Relaxed structures: CsAlS2

A uniaxial stress strained CsAlS2 along [010]. Positive strain is tensile. Indices refer to the conventional cell of the ordered crystal (C2/c). The atoms and the rest of the lattice relaxed, so that the only stress is the imposed one.

CsAlS2 (C2/c), relaxed in LDA (GPAW):
{"group": "C2/c", "cell": {"a": 7.22, "b": 11.825, "c": 5.709, "beta": 112.93}, "sites": [["Al", "4e", 0, 0.0033, 0.75], ["Cs", "4e", 0, 0.355, 0.25], ["S", "8f", 0.186, 0.1025, 0.0969]]}

CsAlS2 (C2/c), -0.75% uniaxial strain along [010], relaxed in HSE06 (VASP):
{"group": "C2/c", "cell": {"a": 7.663, "b": 12.353, "c": 5.793, "beta": 111.98}, "sites": [["Al", "4e", 0, 0.0028, 0.75], ["Cs", "4e", 0, 0.3541, 0.25], ["S", "8f", 0.1747, 0.097, 0.0913]]}

CsAlS2 (C2/c), -0.75% uniaxial strain along [010], relaxed in PBEsol (VASP):
{"group": "C2/c", "cell": {"a": 7.463, "b": 12.046, "c": 5.762, "beta": 112.41}, "sites": [["Al", "4e", 0, 0.0031, 0.75], ["Cs", "4e", 0, 0.3557, 0.25], ["S", "8f", 0.181, 0.1005, 0.0944]]}

CsAlS2 (C2/c), -0.75% uniaxial strain along [010], relaxed in r2SCAN (VASP):
{"group": "C2/c", "cell": {"a": 7.562, "b": 12.306, "c": 5.783, "beta": 112.19}, "sites": [["Al", "4e", 0, 0.0026, 0.75], ["Cs", "4e", 0, 0.354, 0.25], ["S", "8f", 0.1769, 0.0979, 0.0917]]}

CsAlS2 (C2/c), -1.5% uniaxial strain along [010], relaxed in HSE06 (VASP):
{"group": "C2/c", "cell": {"a": 7.688, "b": 12.26, "c": 5.795, "beta": 111.99}, "sites": [["Al", "4e", 0, 0.0029, 0.75], ["Cs", "4e", 0, 0.3546, 0.25], ["S", "8f", 0.1744, 0.0975, 0.0915]]}

CsAlS2 (C2/c), -1.5% uniaxial strain along [010], relaxed in PBEsol (VASP):
{"group": "C2/c", "cell": {"a": 7.49, "b": 11.955, "c": 5.765, "beta": 112.39}, "sites": [["Al", "4e", 0, 0.0032, 0.75], ["Cs", "4e", 0, 0.3562, 0.25], ["S", "8f", 0.1807, 0.101, 0.0946]]}

CsAlS2 (C2/c), -1.5% uniaxial strain along [010], relaxed in r2SCAN (VASP):
{"group": "C2/c", "cell": {"a": 7.588, "b": 12.213, "c": 5.785, "beta": 112.17}, "sites": [["Al", "4e", 0, 0.0027, 0.75], ["Cs", "4e", 0, 0.3547, 0.25], ["S", "8f", 0.1766, 0.0985, 0.0918]]}

CsAlS2 (C2/c), -2.25% uniaxial strain along [010], relaxed in HSE06 (VASP):
{"group": "C2/c", "cell": {"a": 7.716, "b": 12.167, "c": 5.798, "beta": 112.01}, "sites": [["Al", "4e", 0, 0.003, 0.75], ["Cs", "4e", 0, 0.3551, 0.25], ["S", "8f", 0.1742, 0.098, 0.0918]]}

CsAlS2 (C2/c), -2.25% uniaxial strain along [010], relaxed in PBEsol (VASP):
{"group": "C2/c", "cell": {"a": 7.518, "b": 11.864, "c": 5.767, "beta": 112.38}, "sites": [["Al", "4e", 0, 0.0033, 0.75], ["Cs", "4e", 0, 0.3568, 0.25], ["S", "8f", 0.1804, 0.1015, 0.0947]]}

CsAlS2 (C2/c), -2.25% uniaxial strain along [010], relaxed in r2SCAN (VASP):
{"group": "C2/c", "cell": {"a": 7.616, "b": 12.12, "c": 5.787, "beta": 112.16}, "sites": [["Al", "4e", 0, 0.0028, 0.75], ["Cs", "4e", 0, 0.3553, 0.25], ["S", "8f", 0.1762, 0.099, 0.092]]}

CsAlS2 (C2/c), -2.25% uniaxial strain along [010], relaxed in LDA (GPAW):
{"group": "C2/c", "cell": {"a": 7.314, "b": 11.558, "c": 5.713, "beta": 112.82}, "sites": [["Al", "4e", 0, 0.0036, 0.75], ["Cs", "4e", 0, 0.3574, 0.25], ["S", "8f", 0.1847, 0.1041, 0.0971]]}

CsAlS2 (C2/c), -2.25% uniaxial strain along [010], other dimensions held, relaxed in HSE06 (VASP):
{"group": "C2/c", "cell": {"a": 7.641, "b": 12.167, "c": 5.791, "beta": 111.99}, "sites": [["Al", "4e", 0, 0.003, 0.75], ["Cs", "4e", 0, 0.3549, 0.25], ["S", "8f", 0.1754, 0.0982, 0.0916]]}

CsAlS2 (C2/c), -2.25% uniaxial strain along [010], other dimensions held, relaxed in PBEsol (VASP):
{"group": "C2/c", "cell": {"a": 7.439, "b": 11.864, "c": 5.76, "beta": 112.43}, "sites": [["Al", "4e", 0, 0.0033, 0.75], ["Cs", "4e", 0, 0.3564, 0.25], ["S", "8f", 0.1817, 0.1018, 0.0947]]}

CsAlS2 (C2/c), -2.25% uniaxial strain along [010], other dimensions held, relaxed in r2SCAN (VASP):
{"group": "C2/c", "cell": {"a": 7.535, "b": 12.12, "c": 5.781, "beta": 112.2}, "sites": [["Al", "4e", 0, 0.0028, 0.75], ["Cs", "4e", 0, 0.3549, 0.25], ["S", "8f", 0.1776, 0.0993, 0.0919]]}
